Relaxed structures: Ru5Pt

In Ru5Pt, every Pt atom was replaced by Al, Ni or Cu. Each began in the structure of Ru5Pt, and the atoms and the lattice relaxed within its symmetry.

Ru5Pt (P-6m2), relaxed in rev-vdW-DF2 (VASP):
{"group": "P-6m2", "cell": {"a": 2.716, "c": 12.987}, "sites": [["Pt", "1f", "2/3", "1/3", 0.5], ["Ru", "1c", "1/3", "2/3", 0], ["Ru", "2h", "1/3", "2/3", 0.3238], ["Ru", "2i", "2/3", "1/3", 0.1647]]}

Ru5Pt (P-6m2), relaxed in r2SCAN+rVV10 (our DFT code):
{"group": "P-6m2", "cell": {"a": 2.707, "c": 12.945}, "sites": [["Pt", "1f", "2/3", "1/3", 0.5], ["Ru", "1c", "1/3", "2/3", 0], ["Ru", "2h", "1/3", "2/3", 0.3242], ["Ru", "2i", "2/3", "1/3", 0.1649]]}

Ru5Pt (P-6m2), relaxed in OFR2 (VASP):
{"group": "P-6m2", "cell": {"a": 2.708, "c": 12.948}, "sites": [["Pt", "1f", "2/3", "1/3", 0.5], ["Ru", "1c", "1/3", "2/3", 0], ["Ru", "2h", "1/3", "2/3", 0.3244], ["Ru", "2i", "2/3", "1/3", 0.1649]]}

Ru5Al (P-6m2), relaxed in r2SCAN (our DFT code):
{"group": "P-6m2", "cell": {"a": 2.732, "c": 12.585}, "sites": [["Al", "1f", "2/3", "1/3", 0.5], ["Ru", "1c", "1/3", "2/3", 0], ["Ru", "2h", "1/3", "2/3", 0.3347], ["Ru", "2i", "2/3", "1/3", 0.1675]]}

Ru5Al (P-6m2), relaxed in PBEsol (our DFT code):
{"group": "P-6m2", "cell": {"a": 2.72, "c": 12.559}, "sites": [["Al", "1f", "2/3", "1/3", 0.5], ["Ru", "1c", "1/3", "2/3", 0], ["Ru", "2h", "1/3", "2/3", 0.3342], ["Ru", "2i", "2/3", "1/3", 0.1675]]}

Ru5Al (P-6m2), relaxed in rev-vdW-DF2 (VASP):
{"group": "P-6m2", "cell": {"a": 2.734, "c": 12.602}, "sites": [["Al", "1f", "2/3", "1/3", 0.5], ["Ru", "1c", "1/3", "2/3", 0], ["Ru", "2h", "1/3", "2/3", 0.3343], ["Ru", "2i", "2/3", "1/3", 0.1674]]}

Ru5Al (P-6m2), relaxed in r2SCAN+rVV10 (our DFT code):
{"group": "P-6m2", "cell": {"a": 2.725, "c": 12.563}, "sites": [["Al", "1f", "2/3", "1/3", 0.5], ["Ru", "1c", "1/3", "2/3", 0], ["Ru", "2h", "1/3", "2/3", 0.3346], ["Ru", "2i", "2/3", "1/3", 0.1675]]}

Ru5Al (P-6m2), relaxed in OFR2 (VASP):
{"group": "P-6m2", "cell": {"a": 2.725, "c": 12.574}, "sites": [["Al", "1f", "2/3", "1/3", 0.5], ["Ru", "1c", "1/3", "2/3", 0], ["Ru", "2h", "1/3", "2/3", 0.3345], ["Ru", "2i", "2/3", "1/3", 0.1675]]}

Ru5Ni (P-6m2), relaxed in r2SCAN (our DFT code):
{"group": "P-6m2", "cell": {"a": 2.689, "c": 12.542}, "sites": [["Ni", "1f", "2/3", "1/3", 0.5], ["Ru", "1c", "1/3", "2/3", 0], ["Ru", "2h", "1/3", "2/3", 0.3378], ["Ru", "2i", "2/3", "1/3", 0.1715]]}

Ru5Ni (P-6m2), relaxed in rev-vdW-DF2 (VASP):
{"group": "P-6m2", "cell": {"a": 2.69, "c": 12.566}, "sites": [["Ni", "1f", "2/3", "1/3", 0.5], ["Ru", "1c", "1/3", "2/3", 0], ["Ru", "2h", "1/3", "2/3", 0.3372], ["Ru", "2i", "2/3", "1/3", 0.1711]]}

Ru5Ni (P-6m2), relaxed in r2SCAN+rVV10 (our DFT code):
{"group": "P-6m2", "cell": {"a": 2.682, "c": 12.511}, "sites": [["Ni", "1f", "2/3", "1/3", 0.5], ["Ru", "1c", "1/3", "2/3", 0], ["Ru", "2h", "1/3", "2/3", 0.338], ["Ru", "2i", "2/3", "1/3", 0.1715]]}

Ru5Ni (P-6m2), relaxed in OFR2 (VASP):
{"group": "P-6m2", "cell": {"a": 2.683, "c": 12.52}, "sites": [["Ni", "1f", "2/3", "1/3", 0.5], ["Ru", "1c", "1/3", "2/3", 0], ["Ru", "2h", "1/3", "2/3", 0.338], ["Ru", "2i", "2/3", "1/3", 0.1714]]}

Ru5Cu (P-6m2), relaxed in PBEsol (our DFT code):
{"group": "P-6m2", "cell": {"a": 2.679, "c": 12.687}, "sites": [["Cu", "1f", "2/3", "1/3", 0.5], ["Ru", "1c", "1/3", "2/3", 0], ["Ru", "2h", "1/3", "2/3", 0.3318], ["Ru", "2i", "2/3", "1/3", 0.169]]}

Ru5Cu (P-6m2), relaxed in rev-vdW-DF2 (VASP):
{"group": "P-6m2", "cell": {"a": 2.692, "c": 12.766}, "sites": [["Cu", "1f", "2/3", "1/3", 0.5], ["Ru", "1c", "1/3", "2/3", 0], ["Ru", "2h", "1/3", "2/3", 0.331], ["Ru", "2i", "2/3", "1/3", 0.1686]]}

Ru5Cu (P-6m2), relaxed in r2SCAN+rVV10 (our DFT code):
{"group": "P-6m2", "cell": {"a": 2.684, "c": 12.698}, "sites": [["Cu", "1f", "2/3", "1/3", 0.5], ["Ru", "1c", "1/3", "2/3", 0], ["Ru", "2h", "1/3", "2/3", 0.3319], ["Ru", "2i", "2/3", "1/3", 0.1691]]}

Ru5Cu (P-6m2), relaxed in OFR2 (VASP):
{"group": "P-6m2", "cell": {"a": 2.684, "c": 12.705}, "sites": [["Cu", "1f", "2/3", "1/3", 0.5], ["Ru", "1c", "1/3", "2/3", 0], ["Ru", "2h", "1/3", "2/3", 0.332], ["Ru", "2i", "2/3", "1/3", 0.1691]]}

Ru5Ni (P-6m2), held on the lattice of Ru5Pt, relaxed in r2SCAN (our DFT code):
{"group": "P-6m2", "cell": {"a": 2.715, "c": 12.982}, "sites": [["Ni", "1f", "2/3", "1/3", 0.5], ["Ru", "1c", "1/3", "2/3", 0], ["Ru", "2h", "1/3", "2/3", 0.3347], ["Ru", "2i", "2/3", "1/3", 0.1707]]}

Ru5Ni (P-6m2), held on the lattice of Ru5Pt, relaxed in rev-vdW-DF2 (VASP):
{"group": "P-6m2", "cell": {"a": 2.716, "c": 12.988}, "sites": [["Ni", "1f", "2/3", "1/3", 0.5], ["Ru", "1c", "1/3", "2/3", 0], ["Ru", "2h", "1/3", "2/3", 0.3341], ["Ru", "2i", "2/3", "1/3", 0.1703]]}

Ru5Ni (P-6m2), held on the lattice of Ru5Pt, relaxed in r2SCAN+rVV10 (our DFT code):
{"group": "P-6m2", "cell": {"a": 2.707, "c": 12.945}, "sites": [["Ni", "1f", "2/3", "1/3", 0.5], ["Ru", "1c", "1/3", "2/3", 0], ["Ru", "2h", "1/3", "2/3", 0.3351], ["Ru", "2i", "2/3", "1/3", 0.1707]]}

Ru5Ni (P-6m2), held on the lattice of Ru5Pt, relaxed in OFR2 (VASP):
{"group": "P-6m2", "cell": {"a": 2.708, "c": 12.948}, "sites": [["Ni", "1f", "2/3", "1/3", 0.5], ["Ru", "1c", "1/3", "2/3", 0], ["Ru", "2h", "1/3", "2/3", 0.335], ["Ru", "2i", "2/3", "1/3", 0.1706]]}
